Monoclinic In3Ag5O4 from first principles

In3Ag5O4 was derived from In3Cu5O4 (P2; itself made from Cu2O by substitution) by replacing Cu by Ag.

How was it computed?
We optimised the atoms and lattice with plane-wave r2SCAN in our DFT code, keeping the symmetry. For comparison we relaxed it with PBE (our DFT code).

Computing times, on virtual CPUs of a shared Intel Xeon (Granite Rapids) server
Method | k-points | One run
r2SCAN (our DFT code) | 7×4×5 | 2.8 min on 4 CPUs
r2SCAN (VASP) | 7×4×5 | not given
PBE (our DFT code) | 7×4×5 | 2.8 min on 2 CPUs
r2SCAN (our DFT code, second run) | 7×4×5 | 5.6 min on 1 CPU
HSE06 (our DFT code) | 4×3×3 | 2.1 min on 6 CPUs
One run is the wall time to compute the 12-atom cell from scratch, at fixed geometry with those k-points, plus any analysis of its bands, orbitals and charges, which differs between methods.

An atom moved by 1.0 Å as the cell relaxed, so its bonds may not be those that it was built with. A machine-learned potential finds that this structure, once disturbed, distorts and gains at least 45 meV per atom.

What does the calculation predict?
Property | Method and value
Formation energy (eV/atom) | r2SCAN gives −0.351, PBE gives −0.274
Volume per atom (Å³) | r2SCAN gives 18.85, PBE gives 19.83

It has no band gap in r2SCAN. The machine-learned potential SevenNet-l3i5 has no result, as it relaxes the crystal to another structure.

Where are the atoms?
The crystal is monoclinic, P2 (No. 3), with a = 4.691 Å, b = 7.530 Å, c = 6.415 Å, β = 93.1°. Its sites are O 2e (0.250, 0.975, 0.240), 2e (0.709, 0.507, 0.240); Ag 2e (0.465, 0.736, 0.241), 1b (0, 0.944, 1/2), 1a (0, 0.525, 0), 1b (0, 0.544, 1/2); In 2e (0.589, 0.222, 0.290), 1a (0, 0.108, 0).